Crystal record: LuNi2Al5 (Immm)

This crystal was modelled from LaNi2Al5 (Immm) by replacing La by Lu.

The geometry is from PBEsol (VASP, 500 eV cutoff) under symmetry constraints. Values from the machine-learned potential MACE-MPA-0 follow a separate relaxation.

Computing times, on virtual CPUs of a shared AMD EPYC server
Method | k-points | One run
PBEsol (VASP) | 10×10×10 | not given
r2SCAN (GPAW) | 10×10×10 | 14 min on 8 CPUs
SCAN+rVV10 (VASP) | 10×10×10 | not given
MACE-MPA-0 | n/a | under 1 s on 1 CPU
One run is the wall time to compute the 8-atom cell from scratch, at fixed geometry with those k-points, plus any analysis of its bands, orbitals and charges, which differs between methods.

The properties listed below are for a state with no moment on Ni. The density of states is a broadened average over interpolated bands, and can be 20% or more from the value at the Fermi level itself.

The crystal is orthorhombic (Immm). Its primitive cell in POSCAR format:
LuNi2Al5
1.0
-1.9127 3.5582 4.6186
1.9127 -3.5582 4.6186
1.9127 3.5582 -4.6186
Al Ni Lu
5 2 1
Direct
0.5 0 0.5
0.5323 0.3431 0.1892
0.4677 0.6569 0.8108
0.1539 0.3431 0.8108
0.8461 0.6569 0.1892
0.2492 0.7492 0.5
0.7508 0.2508 0.5
0 0 0

At 0 K, MACE-MPA-0 finds no imaginary vibration in a supercell of 64 atoms.

Property | PBEsol | MACE-MPA-0
Formation energy (eV/atom) | −0.537 | −0.543
Volume per atom (Å³) | 15.72 | 16.06
Bulk modulus (GPa) | n/a | 105
Density of states at E_F (states/eV per atom) | 0.30 | n/a

It has no band gap in PBEsol.